Relaxed structures: SbO2

Films of SbO2 with (001) faces were cut to different thicknesses. Each has the bulk's composition, and bare surfaces. The in-plane lattice was held at the bulk's, and all atoms relaxed.

SbO2 (C2/c), relaxed in PBEsol (Quantum ESPRESSO):
{"group": "C2/c", "cell": {"a": 12.085, "b": 4.881, "c": 5.412, "beta": 104.91}, "sites": [["O", "8f", 0.0935, 0.4126, 0.4677], ["O", "8f", 0.1879, 0.0545, 0.17], ["Sb", "4d", 0.25, 0.25, 0.5], ["Sb", "4e", 0, 0.2798, 0.75]]}

The (001) surface of SbO2 (C2/c), 6.5 Å film, relaxed in PBEsol (Quantum ESPRESSO):
15
Lattice="6.5169 0.0039 0 -1.8307 4.5248 0 0 0 18.5465" pbc="T T F"
O 5.287 2.576 6.04
O 1.613 2.673 6.359
Sb 3.493 2.653 6.856
Sb 0.014 3.596 7.291
O 4.055 4.34 7.663
O 3.557 1.329 8.26
O -0.231 2.364 8.813
Sb 5.198 0.787 9.273
O 2.28 3.731 9.733
O 0.323 0.241 10.286
O 4.511 1.759 10.883
Sb 2.035 2.499 11.256
Sb 5.073 3.445 11.69
O 0.436 3.422 12.187
O 3.279 3.523 12.507

The (001) surface of SbO2 (C2/c), 9.1 Å film, relaxed in PBEsol (Quantum ESPRESSO):
21
Lattice="6.5169 0.0039 0 -1.8307 4.5248 0 0 0 21.1536" pbc="T T F"
O -0.923 2.752 6.226
O 1.797 2.877 6.412
Sb 3.726 2.897 6.801
O 5.914 0.102 7.576
Sb 0.336 3.714 7.573
O 3.689 1.687 8.302
O 0.065 2.26 9.004
Sb 5.196 0.807 9.29
O 2.038 3.852 9.37
O -1.667 4.419 10.227
Sb 1.723 2.252 10.577
O 4.482 1.642 10.927
O 0.383 3.182 11.783
Sb 4.917 3.327 11.863
O 2.909 3.41 12.15
O 0.702 0.478 12.851
O 4.891 2.32 13.578
Sb 1.702 4.266 13.58
Sb -0.166 1.322 14.352
O 1.234 2.649 14.742
O 3.276 4.451 14.927
